Relaxed structures: MoIrAl

The outermost plane of Al on both faces of a (001) film of MoIrAl was replaced by Cu, Ge or Ru. The film has 18 atoms in its cell. They relaxed, at the in-plane lattice that an earlier step gave it.

A (001) film of MoIrAl, about 11 Å thick ({10-10} on the underlying hexagonal axes), relaxed in PBEsol:
18
Lattice="5.0938 0 0 0 4.5748 0 0 0 22.9684" pbc="T T F"
Al 1.273 1.144 6.396
Ir 3.82 1.144 6.693
Mo 2.63 3.431 7.807
Mo 5.01 3.431 7.807
Ir 1.273 1.144 8.93
Al 3.82 1.144 9.053
Ir 1.273 3.431 10.161
Al 3.82 3.431 10.348
Mo 0 1.144 11.484
Mo 2.547 1.144 11.484
Al 1.273 3.431 12.621
Ir 3.82 3.431 12.807
Al 1.273 1.144 13.915
Ir 3.82 1.144 14.038
Mo 0.083 3.431 15.162
Mo 2.464 3.431 15.162
Ir 1.273 1.144 16.275
Al 3.82 1.144 16.572

A (001) film of MoIrAl, about 11 Å thick ({10-10} on the underlying hexagonal axes), with Cu for the outermost Al, relaxed in PBEsol:
18
Lattice="5.0938 0 0 0 4.5748 0 0 0 23.1749" pbc="T T F"
Cu 1.273 1.144 6.571
Ir 3.82 1.144 6.832
Mo 0.021 3.431 7.89
Mo 2.526 3.431 7.89
Ir 1.273 1.144 9.045
Al 3.82 1.144 9.142
Ir 1.273 3.431 10.298
Al 3.82 3.431 10.408
Mo 0 1.144 11.587
Mo 2.547 1.144 11.587
Al 1.273 3.431 12.767
Ir 3.82 3.431 12.877
Al 1.273 1.144 14.033
Ir 3.82 1.144 14.13
Mo 2.568 3.431 15.285
Mo 5.073 3.431 15.285
Ir 1.273 1.144 16.343
Cu 3.82 1.144 16.604

A (001) film of MoIrAl, about 11 Å thick ({10-10} on the underlying hexagonal axes), with Ge for the outermost Al, relaxed in PBEsol:
18
Lattice="5.0938 0 0 0 4.5748 0 0 0 23.1749" pbc="T T F"
Ge 1.273 1.144 6.477
Ir 3.82 1.144 6.825
Mo 0.079 3.431 7.864
Mo 2.467 3.431 7.864
Ir 1.273 1.144 9.058
Al 3.82 1.144 9.157
Ir 1.273 3.431 10.293
Al 3.82 3.431 10.404
Mo 0 1.144 11.587
Mo 2.547 1.144 11.587
Al 1.273 3.431 12.771
Ir 3.82 3.431 12.882
Al 1.273 1.144 14.018
Ir 3.82 1.144 14.117
Mo 2.626 3.431 15.311
Mo 5.014 3.431 15.311
Ir 1.273 1.144 16.35
Ge 3.82 1.144 16.698

A (001) film of MoIrAl, about 11 Å thick ({10-10} on the underlying hexagonal axes), with Ru for the outermost Al, spin-polarized, relaxed in PBEsol:
18
Lattice="5.0938 0 0 0 4.5748 0 0 0 23.1749" pbc="T T F"
Ru 1.273 1.144 6.618
Ir 3.82 1.144 6.641
Mo 0.038 3.431 7.864
Mo 2.509 3.431 7.864
Al 3.82 1.144 9.022
Ir 1.273 1.144 9.111
Ir 1.273 3.431 10.348
Al 3.82 3.431 10.337
Mo 0 1.144 11.587
Mo 2.547 1.144 11.587
Al 1.273 3.431 12.837
Ir 3.82 3.431 12.827
Ir 3.82 1.144 14.064
Al 1.273 1.144 14.153
Mo 2.585 3.431 15.311
Mo 5.056 3.431 15.311
Ir 1.273 1.144 16.534
Ru 3.82 1.144 16.557
